Relaxed structures: CrIr3

One point defect at a time was put into CrIr3: Cr vacancy; Ir-on-Cr antisite; Ir vacancy. The perfect cell has 24 atoms. Its lattice was held, and the atoms relaxed.

A neutral Cr vacancy in CrIr3 (P63/mmc), 24-atom cell, spin-polarized, relaxed in r2SCAN:
{"group": "R32", "cell": {"a": 9.372, "c": 12.942}, "sites": [["Cr", "6c", 0, 0, 0.3325], ["Cr", "9e", 0, 0.3329, 0.5], ["Ir", "9d", 0, 0.4985, 0], ["Ir", "9e", 0, 0.834, 0.5], ["Ir", "18f", 0.0012, 0.8381, 0.1662], ["Ir", "18f", 0.0013, 0.4994, 0.6661]]}

A neutral Cr vacancy in CrIr3 (P63/mmc), 24-atom cell, spin-polarized, relaxed in PBEsol:
{"group": "R32", "cell": {"a": 9.312, "c": 12.794}, "sites": [["Cr", "6c", 0, 0, 0.1691], ["Cr", "9d", 0, 0.3339, 0], ["Ir", "9d", 0, 0.8351, 0], ["Ir", "9e", 0, 0.4978, 0.5], ["Ir", "18f", 0.0004, 0.837, 0.6673], ["Ir", "18f", 0.0006, 0.4979, 0.1665]]}

A neutral Ir-on-Cr antisite in CrIr3 (P63/mmc), 24-atom cell, spin-polarized, relaxed in r2SCAN:
{"group": "R32", "cell": {"a": 9.372, "c": 12.942}, "sites": [["Cr", "6c", 0, 0, 0.3356], ["Cr", "9e", 0, 0.3322, 0.5], ["Ir", "3a", 0, 0, 0], ["Ir", "9d", 0, 0.4991, 0], ["Ir", "9e", 0, 0.8346, 0.5], ["Ir", "18f", 0.0007, 0.8357, 0.168], ["Ir", "18f", 0.0014, 0.4999, 0.3334]]}

A neutral Ir-on-Cr antisite in CrIr3 (P63/mmc), 24-atom cell, spin-polarized, relaxed in PBEsol:
{"group": "R32", "cell": {"a": 9.312, "c": 12.794}, "sites": [["Cr", "6c", 0, 0, 0.1661], ["Cr", "9d", 0, 0.3323, 0], ["Ir", "3b", 0, 0, 0.5], ["Ir", "9d", 0, 0.8359, 0], ["Ir", "9e", 0, 0.4983, 0.5], ["Ir", "18f", 0.0009, 0.8352, 0.6687], ["Ir", "18f", 0.0031, 0.4993, 0.8333]]}

A neutral Ir vacancy in CrIr3 (P63/mmc), 24-atom cell, spin-polarized, relaxed in r2SCAN:
23
Lattice="2.7056 4.6862 -4.3141 2.7056 -4.6862 -4.3141 -5.4111 0 -4.3141" pbc="T T T"
Ir 0.019 -1.582 -9.7
Ir -1.352 0.799 -9.706
Ir 1.372 0.805 -9.716
Cr 2.709 1.588 -7.556
Ir -1.332 3.898 -7.558
Ir -2.706 -3.106 -7.55
Cr -0.003 -3.098 -7.543
Ir -1.337 -0.798 -7.543
Ir 1.342 -0.794 -7.535
Ir 4.038 -0.788 -7.541
Cr -2.706 1.558 -7.55
Ir 0.019 1.572 -7.541
Ir 1.333 -3.881 -5.384
Cr -2.683 -1.557 -5.398
Cr 2.683 -1.557 -5.387
Ir -4.059 0.799 -5.393
Ir -1.346 0.756 -5.402
Ir 1.346 0.756 -5.383
Cr 0 3.131 -5.393
Ir 2.686 3.105 -5.4
Ir -1.342 -0.794 -3.251
Ir 1.337 -0.798 -3.243
Ir -0.019 1.572 -3.244

A neutral Ir vacancy in CrIr3 (P63/mmc), 24-atom cell, spin-polarized, relaxed in PBEsol:
23
Lattice="2.6881 4.6559 -4.2646 2.6881 -4.6559 -4.2646 -5.3761 0 -4.2646" pbc="T T T"
Ir 0.003 -1.571 -9.586
Ir -1.358 0.796 -9.601
Ir 1.371 0.823 -9.599
Ir -2.688 -3.082 -7.463
Cr -0.001 -3.057 -7.452
Ir 4.005 -0.79 -7.463
Cr -2.688 1.549 -7.463
Ir 0.008 1.562 -7.453
Cr 2.689 1.599 -7.475
Ir -1.317 3.866 -7.463
Ir -1.341 -0.814 -7.448
Ir 1.337 -0.817 -7.443
Ir 1.318 -3.833 -5.327
Cr -2.664 -1.557 -5.334
Cr 2.664 -1.557 -5.328
Ir -4.018 0.796 -5.326
Ir -1.351 0.775 -5.334
Ir 1.351 0.775 -5.328
Cr 0 3.1 -5.331
Ir 2.686 3.085 -5.341
Ir -1.337 -0.817 -3.218
Ir 1.341 -0.814 -3.213
Ir -0.008 1.562 -3.208
